Relaxed structures: FeSe

Films of FeSe with (11-20) faces were cut to different thicknesses. Each has the bulk's composition, and bare surfaces. The in-plane lattice was held at the bulk's, and all atoms relaxed.

FeSe (P63/mmc), spin-polarized, relaxed in PBEsol (VASP):
{"group": "P6_3/mmc", "cell": {"a": 3.72, "c": 4.888}, "sites": [["Fe", "2a", 0, 0, 0], ["Se", "2c", "1/3", "2/3", 0.25]]}

The (11-20) surface of FeSe (P63/mmc), 3.7 Å film, spin-polarized, relaxed in PBEsol (VASP):
8
Lattice="4.8876 0 0 0 6.4436 0 0 0 14.8599" pbc="T T F"
Se 3.666 1.611 6.246
Se 1.222 4.833 6.246
Fe 0 0 7.43
Fe 2.444 0 7.43
Fe 0 3.222 7.43
Fe 2.444 3.222 7.43
Se 1.222 1.611 8.614
Se 3.666 4.833 8.614

The (11-20) surface of FeSe (P63/mmc), 5.6 Å film, spin-polarized, relaxed in PBEsol (VASP):
12
Lattice="4.8876 0 0 0 6.4436 0 0 0 16.7198" pbc="T T F"
Se 3.666 1.248 6.464
Se 1.222 5.195 6.464
Fe 0 3.222 6.911
Fe 2.444 3.222 6.911
Fe 0 0 8.36
Fe 2.444 0 8.36
Se 1.222 1.971 8.36
Se 3.666 4.473 8.36
Fe 0 3.222 9.809
Fe 2.444 3.222 9.809
Se 3.666 1.248 10.256
Se 1.222 5.195 10.256

The (11-20) surface of FeSe (P63/mmc), 7.4 Å film, spin-polarized, relaxed in PBEsol (VASP):
16
Lattice="4.8876 0 0 0 6.4436 0 0 0 18.5797" pbc="T T F"
Se 3.666 1.611 5.629
Se 1.222 4.833 5.629
Fe 0 0 6.812
Fe 2.444 0 6.812
Fe 0 3.222 6.812
Fe 2.444 3.222 6.812
Se 1.222 1.611 8.001
Se 3.666 4.833 8.001
Se 3.666 1.611 10.578
Se 1.222 4.833 10.578
Fe 0 0 11.768
Fe 2.444 0 11.768
Fe 0 3.222 11.768
Fe 2.444 3.222 11.768
Se 1.222 1.611 12.951
Se 3.666 4.833 12.951
